Relaxed structures: Nb3Al

In Nb3Al, a fraction x of the Al atoms was replaced by In. Every composition used one cell of 8 atoms with 2 of these sites, and the atoms and the lattice relaxed.

Nb3Al (Pm-3n), relaxed in TPSS (VASP):
{"group": "Pm-3n", "cell": {"a": 5.174}, "sites": [["Al", "2a", 0, 0, 0], ["Nb", "6c", 0, 0.5, 0.25]]}

Nb6AlIn (Pm-3), relaxed in PBE (GPAW):
{"group": "Pm-3", "cell": {"a": 5.254}, "sites": [["Al", "1b", 0.5, 0.5, 0.5], ["In", "1a", 0, 0, 0], ["Nb", "6f", 0, 0.5, 0.2588]]}

Nb6AlIn (Pm-3), relaxed in PW91 (VASP):
{"group": "Pm-3", "cell": {"a": 5.261}, "sites": [["Al", "1b", 0.5, 0.5, 0.5], ["In", "1a", 0, 0, 0], ["Nb", "6f", 0, 0.5, 0.259]]}

Nb6AlIn (Pm-3), relaxed in TPSS (VASP):
{"group": "Pm-3", "cell": {"a": 5.235}, "sites": [["Al", "1b", 0.5, 0.5, 0.5], ["In", "1a", 0, 0, 0], ["Nb", "6f", 0, 0.5, 0.258]]}

Nb3In (Pm-3n), relaxed in PBE (GPAW):
{"group": "Pm-3n", "cell": {"a": 5.316}, "sites": [["In", "2a", 0, 0, 0], ["Nb", "6c", 0, 0.5, 0.25]]}

Nb3In (Pm-3n), relaxed in PW91 (VASP):
{"group": "Pm-3n", "cell": {"a": 5.326}, "sites": [["In", "2a", 0, 0, 0], ["Nb", "6c", 0, 0.5, 0.25]]}

Nb3In (Pm-3n), relaxed in TPSS (VASP):
{"group": "Pm-3n", "cell": {"a": 5.296}, "sites": [["In", "2a", 0, 0, 0], ["Nb", "6c", 0, 0.5, 0.25]]}
